Computed properties of WFeCoSi (F-43m)

WFeCoSi was derived from CrFeCoGe (F-43m) by replacing Ge by Si, then replacing Cr by Nb, then replacing Nb by W.

How was it computed?
r2SCAN: meta-GGA DFT (our DFT code), gave the structure
HSE06: hybrid DFT (our DFT code), relaxed for itself
PBEsol: plane-wave DFT (our DFT code), relaxed for itself

Computing times, on virtual CPUs of a shared AMD EPYC server
Method | k-points | One run
r2SCAN (our DFT code) | 12×12×12 | 57 s on 1 CPU
r2SCAN (VASP) | 12×12×12 | not given
PBEsol (our DFT code) | 12×12×12 | 38 s on 1 CPU
r2SCAN+rVV10 (our DFT code) | 12×12×12 | 36 s on 1 CPU
HSE06 (our DFT code) | 10×10×10 | 48 s on 8 CPUs
RPA@PBEsol (VASP) | n/a | not given
PBEsol+DMFT (w2dynamics) | 18×18×18 | not given
One run is the wall time to compute the 4-atom cell from scratch, at fixed geometry with those k-points, plus any analysis of its bands, orbitals and charges, which differs between methods. The RPA's time for a cell covers about twenty starts of its program, on the primitive cell and several k-meshes, which count as one run. DMFT's k-points and times are for primitive cells, which can have fewer atoms, and one run covers its bands and all the iterations of its loop.

r2SCAN tends to overstate a metal's moments. HSE06 tends to make a metal's bands too wide and its moments too large, so a GGA is often nearer to measurement. The density of states is a broadened average over interpolated bands, and can be 20% or more from the value at the Fermi level itself. Bulk WFeCoSi was computed with parallel spins. At its relaxed geometry under PBEsol, one antiparallel start ends about 50 meV per magnetic atom higher, and no other order was tried.

What does the calculation predict?
Property | Method and value
Formation energy (eV/atom) | r2SCAN gives −0.060, HSE06 gives 0.034, PBEsol gives −0.168
Spin moment per atom (μB) | r2SCAN gives 0.70, HSE06 gives 0.73, PBEsol gives 0.60
Volume per atom (Å³) | r2SCAN gives 12.05, HSE06 gives 12.11, PBEsol gives 11.88
Bulk modulus (GPa) | HSE06 gives 245, PBEsol gives 270
Density of states at E_F (states/eV per atom) | r2SCAN gives 0.45, HSE06 gives 0.32, PBEsol gives 1.02
Shear modulus (GPa) | HSE06 gives 98, PBEsol gives 63

It has no band gap in r2SCAN, and the states at the Fermi level are mainly W d and Fe d. It has none in HSE06 either. Dynamical mean-field theory (PBEsol+DMFT in w2dynamics; U = 7.3 eV and J = 0.88 eV on Co d; U = 6.6 eV and J = 0.82 eV on Fe d) describes the paramagnet at 600 K. Such results depend on U and J. The paramagnet is a metal whose quasiparticles are damped, so its mass enhancement is rough. It has a mass enhancement of 2.3 and unscreened d moments of up to 0.9 μB.

What is known of its stability?
At 0 K, r2SCAN finds no imaginary vibration at the zone centre. The RPA's numerical error is about 5 meV per atom in a crystal with a clear gap and 15 in one without (40 in a magnetic metal), or at times three times that, so it doesn't resolve smaller differences. Its formation energies count from magnetic elements whose own energies can be 0.1 to 0.2 eV per atom off. In RPA@PBEsol (VASP), at the r2SCAN geometry and so with some strain energy, this crystal's formation energy from the elements is 0.005 eV/atom.

Where are the atoms?
data_WFeCoSi
_symmetry_space_group_name_H-M 'F-43m'
_symmetry_Int_Tables_number 216
_cell_length_a 5.778
_cell_length_b 5.778
_cell_length_c 5.778
_cell_angle_alpha 90
_cell_angle_beta 90
_cell_angle_gamma 90
loop_
_atom_site_label
_atom_site_fract_x
_atom_site_fract_y
_atom_site_fract_z
W1 0 0 0
Fe1 0.25 0.25 0.25
Co1 0.25 0.25 0.75
Si1 0 0 0.5